Computed properties of Sr5Sb3O12 (P-1)

The starting structure is that of Sr5Bi3O12 (P-1), with Bi replaced by Sb.

How was it computed?
Structure relaxed by PBE in the program VASP. Relaxed separately: the machine-learned potential MACE-MPA-0.

Computing times, on virtual CPUs of a shared server
Method | k-points | One run
PBE (VASP) | 5×5×4 | 2.8 min on 8 CPUs
MACE-MPA-0 | n/a | under 1 s on 1 CPU
One run is the wall time to compute the 20-atom cell from scratch, at fixed geometry with those k-points, plus any analysis of its bands, orbitals and charges, which differs between methods.

A machine-learned potential finds that this structure, once disturbed, distorts and gains at least 9 meV per atom. The density of states is a broadened average over interpolated bands, and can be 20% or more from the value at the Fermi level itself. The k-mesh alone can make changes of about 3% in the density of states, so its trend here is hardly resolved.

Where are the atoms?
data_Sr5Sb3O12
_symmetry_space_group_name_H-M 'P-1'
_symmetry_Int_Tables_number 2
_cell_length_a 5.896
_cell_length_b 5.987
_cell_length_c 8.392
_cell_angle_alpha 89.64
_cell_angle_beta 89.88
_cell_angle_gamma 89.95
loop_
_atom_site_label
_atom_site_fract_x
_atom_site_fract_y
_atom_site_fract_z
O1 0.0874 0.0294 0.2767
O2 0.2183 0.2727 0.5517
O3 0.7815 0.668 0.0385
O4 0.7253 0.2199 0.4541
O5 0.6639 0.2178 0.0395
O6 0.4157 0.5268 0.2522
Sr1 0 0 0
Sr2 0.0102 0.5409 0.7534
Sr3 0.4938 0.0401 0.7537
Sb1 0.5 0.5 0.5
Sb2 0.5 0.5 0
Sb3 0 0 0.5

What does the calculation predict?
Property | PBE | MACE-MPA-0
Formation energy (eV/atom) | −2.230 | −2.395
Volume per atom (Å³) | 14.81 | 14.78
Bulk modulus (GPa) | n/a | 108
Density of states within 0.4 eV of E_F (states/eV per atom) | 0.10 | n/a

It has no band gap in PBE, and the states at the Fermi level are mainly O p and Sb s.

What is known of its stability?
At 0 K, MACE-MPA-0 finds it unstable, with imaginary vibration in a supercell of 80 atoms (down to 156i cm⁻¹).